Computed properties of Na6SiO (P-6m2)

This crystal was built from Na6CS (P-6m2; itself made from Na3Sb by substitution) by replacing S by O, then replacing C by Si.

We optimised the atoms and lattice with plane-wave PBE in VASP, keeping the symmetry. For comparison we relaxed it with the machine-learned potential SevenNet-l3i5.

Computing times, on virtual CPUs of a shared server
Method | k-points | One run
PBE (VASP) | 9×9×5 | 3.5 min on 1 CPU
SevenNet-l3i5 | n/a | under 1 s on 1 CPU
One run is the wall time to compute the 8-atom cell from scratch, at fixed geometry with those k-points, plus any analysis of its bands, orbitals and charges, which differs between methods.

A machine-learned potential finds that this structure, once disturbed, distorts and gains at least 145 meV per atom. The density of states is a broadened average over interpolated bands, and can be 20% or more from the value at the Fermi level itself. The k-mesh alone can make changes of about 3% in the density of states, so its trend here is hardly resolved.

The crystal is hexagonal (P-6m2). Its primitive cell in extended XYZ format, in Å:
8
Lattice="5.0064 0 0 -2.5032 4.3357 0 0 0 8.3954" pbc="T T T"
Si 0 2.89 0
Na 0 2.89 5.614
Na 2.503 1.445 1.694
Na 0 0 0
Na 0 0 4.198
Na 0 2.89 2.781
Na 2.503 1.445 6.701
O 2.503 1.445 4.198

Property | PBE | SevenNet-l3i5
Formation energy (eV/atom) | −0.191 | −0.185
Volume per atom (Å³) | 22.78 | 22.54
Density of states at E_F (states/eV per atom) | 0.33 | n/a

It has no band gap in PBE.

At 0 K, SevenNet-l3i5 finds it unstable, with imaginary vibration at the zone centre (down to 206i cm⁻¹).